Relaxed structures: In2GaAlN4

Biaxial strain was applied to In2GaAlN4 in the (010) plane. Positive strain is tensile. Indices refer to the conventional cell of the ordered crystal (Pm). The atoms and the rest of the lattice relaxed, so that the only stress is the imposed one.

In2GaAlN4 (Pm), relaxed in PBE:
{"group": "Pm", "cell": {"a": 5.469, "b": 3.35, "c": 5.865, "beta": 90.07}, "sites": [["Al", "1a", 0.5011, 0, 0.6619], ["Ga", "1a", 0.0003, 0, 0.3408], ["In", "1b", 0.0011, 0.5, 0.824], ["In", "1b", 0.5027, 0.5, 0.1732], ["N", "1a", 0.1535, 0, 0.6433], ["N", "1a", 0.6411, 0, 0.3653], ["N", "1b", 0.1019, 0.5, 0.1827], ["N", "1b", 0.5984, 0.5, 0.8088]]}

In2GaAlN4 (Pm), +1% biaxial strain in the (010) plane, relaxed in PBE:
{"group": "Pm", "cell": {"a": 5.523, "b": 3.328, "c": 5.924, "beta": 90.07}, "sites": [["Al", "1a", 0.5006, 0, 0.6612], ["Ga", "1a", 0.9997, 0, 0.3414], ["In", "1b", 0.0003, 0.5, 0.8248], ["In", "1b", 0.5018, 0.5, 0.1725], ["N", "1a", 0.1541, 0, 0.6419], ["N", "1a", 0.6417, 0, 0.3666], ["N", "1b", 0.1027, 0.5, 0.1814], ["N", "1b", 0.5991, 0.5, 0.8102]]}

In2GaAlN4 (Pm), +2% biaxial strain in the (010) plane, relaxed in PBE:
{"group": "Pm", "cell": {"a": 5.578, "b": 3.308, "c": 5.983, "beta": 90.07}, "sites": [["Al", "1a", 0.5002, 0, 0.6607], ["Ga", "1a", 0.9993, 0, 0.342], ["In", "1b", 0.501, 0.5, 0.1719], ["In", "1b", 0.9997, 0.5, 0.8255], ["N", "1a", 0.1546, 0, 0.6407], ["N", "1a", 0.6421, 0, 0.3677], ["N", "1b", 0.1033, 0.5, 0.1803], ["N", "1b", 0.5998, 0.5, 0.8112]]}

In2GaAlN4 (Pm), +3% biaxial strain in the (010) plane, relaxed in PBE:
{"group": "Pm", "cell": {"a": 5.633, "b": 3.29, "c": 6.041, "beta": 90.07}, "sites": [["Al", "1a", 0.4998, 0, 0.6603], ["Ga", "1a", 0.9989, 0, 0.3424], ["In", "1b", 0.5004, 0.5, 0.1714], ["In", "1b", 0.9992, 0.5, 0.8261], ["N", "1a", 0.155, 0, 0.6397], ["N", "1a", 0.6424, 0, 0.3686], ["N", "1b", 0.1039, 0.5, 0.1795], ["N", "1b", 0.6003, 0.5, 0.8121]]}

In2GaAlN4 (Pm), +3% biaxial strain in the (010) plane, other dimensions held, relaxed in PBE:
{"group": "Pm", "cell": {"a": 5.633, "b": 3.35, "c": 6.041, "beta": 90.07}, "sites": [["Al", "1a", 0.5001, 0, 0.6603], ["Ga", "1a", 0.9993, 0, 0.3422], ["In", "1b", 0.0005, 0.5, 0.8254], ["In", "1b", 0.5015, 0.5, 0.1722], ["N", "1a", 0.1541, 0, 0.6414], ["N", "1a", 0.6415, 0, 0.3671], ["N", "1b", 0.1033, 0.5, 0.1812], ["N", "1b", 0.5998, 0.5, 0.8103]]}
